Rb2SnCl4 (C2/m)

The starting structure is a calculated one from the Alexandria database (agm003440878).

Method
r2SCAN: meta-GGA DFT (VASP), gave the structure
HSE06: hybrid DFT (VASP), relaxed for itself
PBEsol: plane-wave DFT (VASP), relaxed for itself
PET-OMat-S: machine-learned potential, relaxed for itself

Computing times, on virtual CPUs of a shared Intel Xeon server
Method | k-points | One run
r2SCAN (VASP) | 6×6×6 | not given
r2SCAN (GPAW) | 6×6×6 | 11 min on 8 CPUs
PBEsol (VASP) | 6×6×6 | not given
HSE06 (VASP) | 3×3×3 | not given
RS-DDH (VASP) | 3×3×3 | not given
PET-OMat-S | n/a | under 1 s on 1 CPU
One run is the wall time to compute the 7-atom cell from scratch, at fixed geometry with those k-points, plus any analysis of its bands, orbitals and charges, which differs between methods. One run of RS-DDH (VASP) leaves out the run for its permittivity. Semilocal runs correct the energies, forces and stresses of HSE06 (VASP) for a coarse k-mesh, and a single run's time leaves them out.

A machine-learned potential finds that this structure, once disturbed, distorts and gains at least 18 meV per atom. The HSE06 k-mesh is coarse, which can put its gap about 0.1 eV off. A review of the runs doubts the volume per atom from HSE06 (VASP) and PET-OMat-S, as this method may have relaxed the cell to another structure than the given one.

Structure
data_Rb2SnCl4
_symmetry_space_group_name_H-M 'C2/m'
_symmetry_Int_Tables_number 12
_cell_length_a 12.98
_cell_length_b 4.331
_cell_length_c 8.774
_cell_angle_alpha 90
_cell_angle_beta 115.75
_cell_angle_gamma 90
loop_
_atom_site_label
_atom_site_fract_x
_atom_site_fract_y
_atom_site_fract_z
Cl1 0.064 0 0.3504
Cl2 0.659 0 0.0589
Rb1 0.3438 0 0.3271
Sn1 0 0 0

Properties
Property | r2SCAN | HSE06 | PBEsol | PET-OMat-S
Band gap (eV) | 2.88 | 3.56 | 2.50 | n/a
Formation energy (eV/atom) | −1.750 | −1.604 | −1.585 | −1.715
Volume per atom (Å³) | 31.73 | 33.56 | 30.94 | 34.26
Bulk modulus (GPa) | n/a | n/a | n/a | 10
Harmonic-mean hole mass (m_e) | 1.92 | n/a | 1.84 | n/a

In r2SCAN the gap is indirect; the valence edge is mainly Cl p and Sn s; the conduction edge is mainly Sn p. The hybrid RS-DDH in the program VASP disagrees on the band gap, giving 4.57 eV.

Stability
At 0 K, PET-OMat-S finds it unstable, with imaginary vibration at the zone centre (down to 25i cm⁻¹).